Relaxed structures: Y2Pt6P

One point defect at a time was put into Y2Pt6P: Pt vacancy (next to 1 P); P interstitial; Pt interstitial. The perfect cell has 36 atoms. Its lattice was held, and the atoms relaxed.

Y2Pt6P (C2/m), relaxed in PBEsol:
{"group": "C2/m", "cell": {"a": 9.586, "b": 5.552, "c": 5.967, "beta": 103.48}, "sites": [["P", "2a", 0, 0, 0], ["Pt", "4i", 0.1258, 0, 0.71], ["Pt", "8j", 0.1315, 0.2532, 0.3074], ["Y", "4i", 0.1428, 0.5, 0.8541]]}

A neutral Pt vacancy (next to 1 P) in Y2Pt6P (C2/m), 36-atom cell, relaxed in r2SCAN:
35
Lattice="1.4033 5.59 -5.8393 1.4033 -5.59 -5.8393 -9.6653 0 0.0073" pbc="T T T"
P -6.853 0 -11.642
Y -3.626 0 -10.829
Pt -6.007 -1.406 -9.867
Pt -1.18 -1.38 -9.892
Pt 1.212 0 -9.948
Pt -6.007 1.406 -9.867
Pt -1.18 1.38 -9.892
Pt 0.536 -1.393 -7.627
Pt -4.298 -1.342 -7.627
Pt -4.298 1.342 -7.627
Pt 0.536 1.393 -7.627
Pt -1.81 -2.837 -7.508
Pt -1.81 2.837 -7.508
Y -6.678 -2.696 -6.76
Y -6.678 2.696 -6.76
Y -1.855 0 -6.681
P -3.451 -2.775 -5.852
P 1.296 0 -5.858
P -3.451 2.775 -5.852
Y -4.94 0 -4.959
Y -0.161 -2.795 -4.948
Y -0.161 2.795 -4.948
Pt -5.04 -2.81 -4.15
Pt -7.368 -1.396 -4.118
Pt -0.209 0 -4.11
Pt -7.368 1.396 -4.118
Pt -5.04 2.81 -4.15
Pt -2.567 -1.391 -4.042
Pt -2.567 1.391 -4.042
Pt -5.702 -1.394 -1.794
Pt -0.834 -1.423 -1.751
Pt -5.702 1.394 -1.794
Pt -0.834 1.423 -1.751
Pt -8.057 0 -1.673
Y -3.265 0 -0.825

A neutral Pt vacancy (next to 1 P) in Y2Pt6P (C2/m), 36-atom cell, relaxed in PBEsol:
35
Lattice="1.3893 5.5523 -5.8035 1.3893 -5.5523 -5.8035 -9.5863 0 0.0031" pbc="T T T"
P -6.8 0 -11.575
Y -3.609 0 -10.765
Pt 1.188 0 -9.886
Pt -5.973 -1.398 -9.792
Pt -1.183 -1.368 -9.823
Pt -5.973 1.398 -9.792
Pt -1.183 1.368 -9.823
Pt 0.542 -1.39 -7.595
Pt -4.252 -1.331 -7.596
Pt -4.252 1.331 -7.596
Pt 0.542 1.39 -7.595
Pt -1.796 -2.809 -7.473
Pt -1.796 2.809 -7.473
Y -6.619 -2.685 -6.711
Y -6.619 2.685 -6.711
Y -1.832 0 -6.638
P -3.424 -2.758 -5.816
P 1.3 0 -5.832
P -3.424 2.758 -5.816
Y -0.169 -2.777 -4.926
Y -4.913 0 -4.943
Y -0.169 2.777 -4.926
Pt -5.008 -2.787 -4.12
Pt -7.324 -1.392 -4.075
Pt -0.209 0 -4.084
Pt -7.324 1.392 -4.075
Pt -5.008 2.787 -4.12
Pt -2.556 -1.377 -4.008
Pt -2.556 1.377 -4.008
Pt -5.647 -1.38 -1.795
Pt -0.824 -1.415 -1.753
Pt -5.647 1.38 -1.795
Pt -0.824 1.415 -1.753
Pt -7.988 0 -1.676
Y -3.233 0 -0.825

A neutral P interstitial in Y2Pt6P (C2/m), 36-atom cell, relaxed in r2SCAN:
{"group": "C2/m", "cell": {"a": 12.011, "b": 11.18, "c": 9.665, "beta": 103.56}, "sites": [["P", "2d", 0, 0.5, 0.5], ["P", "4f", 0.25, 0.25, 0.5], ["P", "4i", 0.2497, 0, 0.9998], ["Pt", "4i", 0.0973, 0, 0.1171], ["Pt", "4i", 0.1043, 0.5, 0.1242], ["Pt", "8j", 0.0917, 0.1243, 0.3675], ["Pt", "8j", 0.0976, 0.3731, 0.8702], ["Pt", "8j", 0.0995, 0.127, 0.8663], ["Pt", "8j", 0.1002, 0.3744, 0.3697], ["Pt", "8j", 0.1103, 0.2516, 0.6283], ["Y", "4i", 0.1755, 0, 0.6404], ["Y", "4i", 0.2041, 0.5, 0.6664], ["Y", "8j", 0.1729, 0.2507, 0.1383]]}

A neutral P interstitial in Y2Pt6P (C2/m), 36-atom cell, relaxed in PBEsol:
{"group": "C2/m", "cell": {"a": 11.935, "b": 11.105, "c": 9.586, "beta": 103.48}, "sites": [["P", "2d", 0, 0.5, 0.5], ["P", "4f", 0.25, 0.25, 0.5], ["P", "4i", 0.2498, 0, 0.0004], ["Pt", "4i", 0.0968, 0, 0.1175], ["Pt", "4i", 0.1041, 0.5, 0.1239], ["Pt", "8j", 0.0907, 0.124, 0.3677], ["Pt", "8j", 0.0962, 0.373, 0.8699], ["Pt", "8j", 0.0988, 0.1274, 0.8663], ["Pt", "8j", 0.0999, 0.3747, 0.3687], ["Pt", "8j", 0.1089, 0.2526, 0.6274], ["Y", "4i", 0.1751, 0, 0.6406], ["Y", "4i", 0.2044, 0.5, 0.6661], ["Y", "8j", 0.1738, 0.2502, 0.1385]]}

A neutral Pt interstitial in Y2Pt6P (C2/m), 36-atom cell, relaxed in r2SCAN:
{"group": "C2/m", "cell": {"a": 12.011, "b": 11.18, "c": 9.665, "beta": 103.56}, "sites": [["P", "4f", 0.25, 0.25, 0.5], ["P", "4i", 0.2484, 0, 0.0019], ["Pt", "2d", 0, 0.5, 0.5], ["Pt", "4i", 0.0969, 0, 0.1182], ["Pt", "4i", 0.1053, 0.5, 0.1179], ["Pt", "8j", 0.0917, 0.1244, 0.3658], ["Pt", "8j", 0.0965, 0.3744, 0.8639], ["Pt", "8j", 0.0993, 0.1278, 0.8652], ["Pt", "8j", 0.1059, 0.2555, 0.6229], ["Pt", "8j", 0.1114, 0.3702, 0.357], ["Y", "4i", 0.1697, 0, 0.6401], ["Y", "4i", 0.2052, 0.5, 0.6605], ["Y", "8j", 0.1758, 0.2495, 0.1337]]}

A neutral Pt interstitial in Y2Pt6P (C2/m), 36-atom cell, relaxed in PBEsol:
{"group": "C2/m", "cell": {"a": 11.935, "b": 11.105, "c": 9.586, "beta": 103.48}, "sites": [["P", "4f", 0.25, 0.25, 0.5], ["P", "4i", 0.2484, 0, 0.0024], ["Pt", "2d", 0, 0.5, 0.5], ["Pt", "4i", 0.0962, 0, 0.1185], ["Pt", "4i", 0.1049, 0.5, 0.1177], ["Pt", "8j", 0.0908, 0.1241, 0.3661], ["Pt", "8j", 0.0952, 0.3744, 0.8639], ["Pt", "8j", 0.0986, 0.1282, 0.8652], ["Pt", "8j", 0.1046, 0.2564, 0.6224], ["Pt", "8j", 0.1111, 0.3705, 0.3564], ["Y", "4i", 0.1697, 0, 0.6406], ["Y", "4i", 0.2055, 0.5, 0.6604], ["Y", "8j", 0.1766, 0.2489, 0.1338]]}
